Relaxed structures: C10H20MgO12

Hydrostatic pressure was applied to C10H20MgO12. The atoms and the lattice relaxed at each pressure.

C10H20MgO12 (P-1), relaxed in r2SCAN+D3(BJ):
{"group": "P-1", "cell": {"a": 5.335, "b": 6.368, "c": 11.401, "alpha": 101.93, "beta": 93.64, "gamma": 107.33}, "sites": [["C", "2i", 0.0537, 0.2654, 0.8771], ["C", "2i", 0.127, 0.723, 0.2273], ["C", "2i", 0.3293, 0.0517, 0.9212], ["C", "2i", 0.397, 0.1752, 0.0413], ["C", "2i", 0.433, 0.8775, 0.8805], ["H", "2i", 0.0608, 0.7632, 0.048], ["H", "2i", 0.1488, 0.724, 0.5668], ["H", "2i", 0.156, 0.1306, 0.3426], ["H", "2i", 0.1562, 0.3545, 0.3022], ["H", "2i", 0.1869, 0.2501, 0.6405], ["H", "2i", 0.2094, 0.4296, 0.9077], ["H", "2i", 0.2794, 0.8009, 0.4574], ["H", "2i", 0.3175, 0.31, 0.0755], ["H", "2i", 0.3807, 0.7832, 0.7869], ["H", "2i", 0.4867, 0.3688, 0.7007], ["Mg", "1h", 0.5, 0.5, 0.5], ["O", "2i", 0.1602, 0.8632, 0.3278], ["O", "2i", 0.1622, 0.0893, 0.838], ["O", "2i", 0.1682, 0.2915, 0.3727], ["O", "2i", 0.2294, 0.5674, 0.2069], ["O", "2i", 0.3094, 0.741, 0.5282], ["O", "2i", 0.3486, 0.3697, 0.6387]]}

C10H20MgO12 (P-1), relaxed in rVV10:
{"group": "P-1", "cell": {"a": 5.415, "b": 6.358, "c": 11.532, "alpha": 102.09, "beta": 93.89, "gamma": 107.53}, "sites": [["C", "2i", 0.0527, 0.2667, 0.8785], ["C", "2i", 0.1239, 0.72, 0.2263], ["C", "2i", 0.3301, 0.0521, 0.9219], ["C", "2i", 0.3982, 0.1763, 0.0418], ["C", "2i", 0.4325, 0.8768, 0.8805], ["H", "2i", 0.0631, 0.7666, 0.0484], ["H", "2i", 0.148, 0.1284, 0.3433], ["H", "2i", 0.1528, 0.3562, 0.3032], ["H", "2i", 0.1552, 0.7279, 0.5687], ["H", "2i", 0.1852, 0.2543, 0.6409], ["H", "2i", 0.2068, 0.433, 0.9114], ["H", "2i", 0.2818, 0.8047, 0.4587], ["H", "2i", 0.3191, 0.3116, 0.0764], ["H", "2i", 0.3801, 0.7821, 0.787], ["H", "2i", 0.4863, 0.3687, 0.701], ["Mg", "1h", 0.5, 0.5, 0.5], ["O", "2i", 0.1527, 0.8586, 0.328], ["O", "2i", 0.1614, 0.2919, 0.3739], ["O", "2i", 0.1631, 0.09, 0.8387], ["O", "2i", 0.2274, 0.564, 0.2058], ["O", "2i", 0.3159, 0.7478, 0.5304], ["O", "2i", 0.3505, 0.3716, 0.6387]]}

C10H20MgO12 (P-1), relaxed in HSE06+D3(BJ):
{"group": "P-1", "cell": {"a": 5.379, "b": 6.295, "c": 11.679, "alpha": 102.1, "beta": 94.71, "gamma": 106.28}, "sites": [["C", "2i", 0.0515, 0.2626, 0.8748], ["C", "2i", 0.1175, 0.719, 0.2303], ["C", "2i", 0.3282, 0.0504, 0.9216], ["C", "2i", 0.394, 0.1754, 0.039], ["C", "2i", 0.4351, 0.8759, 0.8835], ["H", "2i", 0.0701, 0.7687, 0.0562], ["H", "2i", 0.1476, 0.128, 0.3472], ["H", "2i", 0.152, 0.3536, 0.3072], ["H", "2i", 0.1539, 0.7269, 0.5662], ["H", "2i", 0.1962, 0.2626, 0.6406], ["H", "2i", 0.2024, 0.4277, 0.9092], ["H", "2i", 0.2707, 0.8004, 0.458], ["H", "2i", 0.3119, 0.3105, 0.0721], ["H", "2i", 0.3848, 0.7801, 0.7919], ["H", "2i", 0.4955, 0.3749, 0.6979], ["Mg", "1h", 0.5, 0.5, 0.5], ["O", "2i", 0.1383, 0.8536, 0.3294], ["O", "2i", 0.1621, 0.0869, 0.8393], ["O", "2i", 0.1632, 0.2911, 0.3763], ["O", "2i", 0.2221, 0.5638, 0.2115], ["O", "2i", 0.31, 0.746, 0.5281], ["O", "2i", 0.3581, 0.3755, 0.6368]]}

C10H20MgO12 (P-1), at 0.5 GPa, relaxed in r2SCAN+D3(BJ):
{"group": "P-1", "cell": {"a": 5.303, "b": 6.352, "c": 11.263, "alpha": 101.99, "beta": 93.2, "gamma": 107.84}, "sites": [["C", "2i", 0.0533, 0.2664, 0.8786], ["C", "2i", 0.1314, 0.7241, 0.2257], ["C", "2i", 0.3293, 0.0521, 0.921], ["C", "2i", 0.399, 0.1765, 0.0423], ["C", "2i", 0.431, 0.8765, 0.8791], ["H", "2i", 0.0599, 0.7626, 0.0446], ["H", "2i", 0.1478, 0.725, 0.568], ["H", "2i", 0.1576, 0.3555, 0.3001], ["H", "2i", 0.1578, 0.1306, 0.3406], ["H", "2i", 0.1809, 0.2452, 0.6403], ["H", "2i", 0.2104, 0.432, 0.9085], ["H", "2i", 0.2843, 0.8038, 0.4581], ["H", "2i", 0.3208, 0.3124, 0.077], ["H", "2i", 0.3774, 0.7816, 0.7845], ["H", "2i", 0.4822, 0.3658, 0.7019], ["Mg", "1h", 0.5, 0.5, 0.5], ["O", "2i", 0.1617, 0.0904, 0.8377], ["O", "2i", 0.168, 0.2916, 0.3712], ["O", "2i", 0.1684, 0.8665, 0.327], ["O", "2i", 0.2332, 0.568, 0.2046], ["O", "2i", 0.3107, 0.7419, 0.5293], ["O", "2i", 0.3442, 0.3667, 0.6392]]}

C10H20MgO12 (P-1), at 0.5 GPa, relaxed in rVV10:
{"group": "P-1", "cell": {"a": 5.387, "b": 6.347, "c": 11.382, "alpha": 102.14, "beta": 93.44, "gamma": 108.06}, "sites": [["C", "2i", 0.0525, 0.2676, 0.8801], ["C", "2i", 0.1278, 0.7212, 0.2247], ["C", "2i", 0.33, 0.0524, 0.9217], ["C", "2i", 0.4007, 0.1777, 0.0429], ["C", "2i", 0.4299, 0.8756, 0.8791], ["H", "2i", 0.0615, 0.7654, 0.0446], ["H", "2i", 0.1499, 0.1286, 0.3414], ["H", "2i", 0.1542, 0.3571, 0.301], ["H", "2i", 0.1543, 0.7285, 0.5698], ["H", "2i", 0.1797, 0.2496, 0.641], ["H", "2i", 0.2084, 0.4351, 0.9122], ["H", "2i", 0.2865, 0.8071, 0.4592], ["H", "2i", 0.3233, 0.3142, 0.0781], ["H", "2i", 0.3755, 0.78, 0.7846], ["H", "2i", 0.482, 0.3657, 0.7025], ["Mg", "1h", 0.5, 0.5, 0.5], ["O", "2i", 0.1604, 0.862, 0.3274], ["O", "2i", 0.1615, 0.2922, 0.3724], ["O", "2i", 0.1622, 0.0908, 0.8385], ["O", "2i", 0.2308, 0.5647, 0.2035], ["O", "2i", 0.3174, 0.7486, 0.5315], ["O", "2i", 0.3465, 0.369, 0.6396]]}

C10H20MgO12 (P-1), at 0.5 GPa, relaxed in HSE06+D3(BJ):
{"group": "P-1", "cell": {"a": 5.348, "b": 6.279, "c": 11.495, "alpha": 102.09, "beta": 94.11, "gamma": 106.98}, "sites": [["C", "2i", 0.0513, 0.264, 0.8769], ["C", "2i", 0.1224, 0.7201, 0.2281], ["C", "2i", 0.3282, 0.0511, 0.9215], ["C", "2i", 0.3968, 0.177, 0.0404], ["C", "2i", 0.4323, 0.875, 0.8818], ["H", "2i", 0.0682, 0.7676, 0.0514], ["H", "2i", 0.1495, 0.1284, 0.3451], ["H", "2i", 0.1536, 0.7279, 0.5676], ["H", "2i", 0.1536, 0.3551, 0.3048], ["H", "2i", 0.1894, 0.2575, 0.6413], ["H", "2i", 0.204, 0.4307, 0.9104], ["H", "2i", 0.2772, 0.8036, 0.4585], ["H", "2i", 0.3165, 0.3132, 0.0743], ["H", "2i", 0.3798, 0.7785, 0.789], ["H", "2i", 0.4903, 0.3717, 0.6999], ["Mg", "1h", 0.5, 0.5, 0.5], ["O", "2i", 0.1478, 0.8574, 0.3284], ["O", "2i", 0.1613, 0.0884, 0.8392], ["O", "2i", 0.1627, 0.2915, 0.3748], ["O", "2i", 0.2261, 0.5643, 0.2085], ["O", "2i", 0.3127, 0.7475, 0.5294], ["O", "2i", 0.3533, 0.3728, 0.6382]]}

C10H20MgO12 (P-1), at 1 GPa, relaxed in r2SCAN+D3(BJ):
{"group": "P-1", "cell": {"a": 5.262, "b": 6.361, "c": 11.128, "alpha": 102.12, "beta": 92.75, "gamma": 108.22}, "sites": [["C", "2i", 0.0522, 0.267, 0.88], ["C", "2i", 0.1367, 0.7258, 0.2242], ["C", "2i", 0.3286, 0.0522, 0.9209], ["C", "2i", 0.4016, 0.1779, 0.0432], ["C", "2i", 0.4277, 0.8751, 0.8779], ["H", "2i", 0.0594, 0.7609, 0.0411], ["H", "2i", 0.1442, 0.7245, 0.5686], ["H", "2i", 0.16, 0.3553, 0.2971], ["H", "2i", 0.1617, 0.1309, 0.3382], ["H", "2i", 0.1745, 0.2406, 0.6397], ["H", "2i", 0.2113, 0.4329, 0.9088], ["H", "2i", 0.2869, 0.8045, 0.458], ["H", "2i", 0.3253, 0.315, 0.0783], ["H", "2i", 0.3716, 0.7793, 0.7825], ["H", "2i", 0.4769, 0.3633, 0.7029], ["Mg", "1h", 0.5, 0.5, 0.5], ["O", "2i", 0.1599, 0.0907, 0.8376], ["O", "2i", 0.1699, 0.2914, 0.3689], ["O", "2i", 0.1776, 0.8704, 0.3262], ["O", "2i", 0.2382, 0.5696, 0.2026], ["O", "2i", 0.3092, 0.7404, 0.5294], ["O", "2i", 0.3386, 0.3642, 0.6395]]}

C10H20MgO12 (P-1), at 1 GPa, relaxed in rVV10:
{"group": "P-1", "cell": {"a": 5.36, "b": 6.342, "c": 11.258, "alpha": 102.2, "beta": 93.09, "gamma": 108.52}, "sites": [["C", "2i", 0.0526, 0.2687, 0.8815], ["C", "2i", 0.1312, 0.7221, 0.2233], ["C", "2i", 0.3299, 0.0528, 0.9216], ["C", "2i", 0.4025, 0.1786, 0.0439], ["C", "2i", 0.4281, 0.8751, 0.8779], ["H", "2i", 0.0599, 0.764, 0.0414], ["H", "2i", 0.1515, 0.1287, 0.3397], ["H", "2i", 0.1529, 0.7287, 0.5706], ["H", "2i", 0.1554, 0.3577, 0.299], ["H", "2i", 0.1745, 0.2456, 0.6408], ["H", "2i", 0.2102, 0.4371, 0.9128], ["H", "2i", 0.2902, 0.8087, 0.4595], ["H", "2i", 0.3262, 0.3158, 0.0795], ["H", "2i", 0.3724, 0.7791, 0.7824], ["H", "2i", 0.4781, 0.3631, 0.7035], ["Mg", "1h", 0.5, 0.5, 0.5], ["O", "2i", 0.1615, 0.0917, 0.8383], ["O", "2i", 0.1617, 0.2922, 0.371], ["O", "2i", 0.1673, 0.8649, 0.3268], ["O", "2i", 0.2335, 0.5652, 0.2016], ["O", "2i", 0.318, 0.7487, 0.5322], ["O", "2i", 0.3427, 0.3666, 0.64]]}

C10H20MgO12 (P-1), at 1 GPa, relaxed in HSE06+D3(BJ):
{"group": "P-1", "cell": {"a": 5.322, "b": 6.266, "c": 11.34, "alpha": 102.08, "beta": 93.64, "gamma": 107.54}, "sites": [["C", "2i", 0.0516, 0.2655, 0.8786], ["C", "2i", 0.1264, 0.7212, 0.2264], ["C", "2i", 0.3284, 0.0517, 0.9213], ["C", "2i", 0.3988, 0.178, 0.0415], ["C", "2i", 0.4304, 0.8745, 0.8803], ["H", "2i", 0.0659, 0.7662, 0.0475], ["H", "2i", 0.1515, 0.1289, 0.3431], ["H", "2i", 0.1522, 0.728, 0.5689], ["H", "2i", 0.156, 0.3566, 0.3025], ["H", "2i", 0.1832, 0.2521, 0.6414], ["H", "2i", 0.2059, 0.4335, 0.911], ["H", "2i", 0.2818, 0.8058, 0.4592], ["H", "2i", 0.3199, 0.3151, 0.0761], ["H", "2i", 0.3766, 0.7778, 0.7864], ["H", "2i", 0.4854, 0.3677, 0.7013], ["Mg", "1h", 0.5, 0.5, 0.5], ["O", "2i", 0.1557, 0.8606, 0.3277], ["O", "2i", 0.1611, 0.0899, 0.839], ["O", "2i", 0.1631, 0.292, 0.3732], ["O", "2i", 0.2298, 0.5652, 0.206], ["O", "2i", 0.3138, 0.7479, 0.5307], ["O", "2i", 0.349, 0.3687, 0.6387]]}

C10H20MgO12 (P-1), at 1.5 GPa, relaxed in r2SCAN+D3(BJ):
{"group": "P-1", "cell": {"a": 5.232, "b": 6.358, "c": 11.033, "alpha": 102.24, "beta": 92.48, "gamma": 108.61}, "sites": [["C", "2i", 0.0522, 0.268, 0.8811], ["C", "2i", 0.1395, 0.7262, 0.223], ["C", "2i", 0.3284, 0.0525, 0.9207], ["C", "2i", 0.4029, 0.1785, 0.044], ["C", "2i", 0.4262, 0.8746, 0.8768], ["H", "2i", 0.0585, 0.7596, 0.0386], ["H", "2i", 0.1425, 0.7248, 0.5691], ["H", "2i", 0.1605, 0.3549, 0.2952], ["H", "2i", 0.1634, 0.1304, 0.3366], ["H", "2i", 0.17, 0.2374, 0.6394], ["H", "2i", 0.2132, 0.4347, 0.9095], ["H", "2i", 0.2895, 0.8055, 0.458], ["H", "2i", 0.3274, 0.3162, 0.0796], ["H", "2i", 0.3689, 0.7785, 0.7805], ["H", "2i", 0.4739, 0.3619, 0.7036], ["Mg", "1h", 0.5, 0.5, 0.5], ["O", "2i", 0.1592, 0.0916, 0.8374], ["O", "2i", 0.1701, 0.2909, 0.3676], ["O", "2i", 0.1839, 0.8727, 0.3256], ["O", "2i", 0.2401, 0.5693, 0.2011], ["O", "2i", 0.309, 0.74, 0.5296], ["O", "2i", 0.3352, 0.3625, 0.6398]]}

C10H20MgO12 (P-1), at 1.5 GPa, relaxed in rVV10:
{"group": "P-1", "cell": {"a": 5.335, "b": 6.337, "c": 11.154, "alpha": 102.27, "beta": 92.8, "gamma": 108.91}, "sites": [["C", "2i", 0.0528, 0.2697, 0.8827], ["C", "2i", 0.1339, 0.7227, 0.2222], ["C", "2i", 0.3298, 0.053, 0.9214], ["C", "2i", 0.4039, 0.1793, 0.0448], ["C", "2i", 0.4265, 0.8745, 0.8767], ["H", "2i", 0.0585, 0.7627, 0.0387], ["H", "2i", 0.1514, 0.7288, 0.5712], ["H", "2i", 0.153, 0.1286, 0.3381], ["H", "2i", 0.1562, 0.3579, 0.2972], ["H", "2i", 0.1701, 0.2421, 0.6405], ["H", "2i", 0.212, 0.4389, 0.9134], ["H", "2i", 0.2931, 0.8099, 0.4597], ["H", "2i", 0.3285, 0.3171, 0.0808], ["H", "2i", 0.3698, 0.7783, 0.7804], ["H", "2i", 0.475, 0.3609, 0.7043], ["Mg", "1h", 0.5, 0.5, 0.5], ["O", "2i", 0.1609, 0.0924, 0.8381], ["O", "2i", 0.1619, 0.292, 0.3698], ["O", "2i", 0.1732, 0.8673, 0.3263], ["O", "2i", 0.2354, 0.5653, 0.1999], ["O", "2i", 0.3183, 0.7486, 0.5327], ["O", "2i", 0.3396, 0.3644, 0.6403]]}

C10H20MgO12 (P-1), at 1.5 GPa, relaxed in HSE06+D3(BJ):
{"group": "P-1", "cell": {"a": 5.297, "b": 6.259, "c": 11.218, "alpha": 102.14, "beta": 93.3, "gamma": 108.01}, "sites": [["C", "2i", 0.0518, 0.2666, 0.8801], ["C", "2i", 0.1294, 0.7217, 0.225], ["C", "2i", 0.3283, 0.0521, 0.9212], ["C", "2i", 0.4007, 0.1789, 0.0425], ["C", "2i", 0.4285, 0.8739, 0.879], ["H", "2i", 0.0645, 0.765, 0.0443], ["H", "2i", 0.151, 0.7283, 0.5697], ["H", "2i", 0.1529, 0.1288, 0.3415], ["H", "2i", 0.1569, 0.3571, 0.3006], ["H", "2i", 0.1784, 0.2483, 0.6414], ["H", "2i", 0.2078, 0.4355, 0.9119], ["H", "2i", 0.2854, 0.8073, 0.4595], ["H", "2i", 0.3229, 0.3168, 0.0776], ["H", "2i", 0.3733, 0.7767, 0.7842], ["H", "2i", 0.482, 0.3653, 0.7024], ["Mg", "1h", 0.5, 0.5, 0.5], ["O", "2i", 0.1605, 0.0908, 0.8389], ["O", "2i", 0.1622, 0.863, 0.3271], ["O", "2i", 0.163, 0.2919, 0.3718], ["O", "2i", 0.232, 0.5652, 0.204], ["O", "2i", 0.3145, 0.748, 0.5315], ["O", "2i", 0.3457, 0.3665, 0.6393]]}
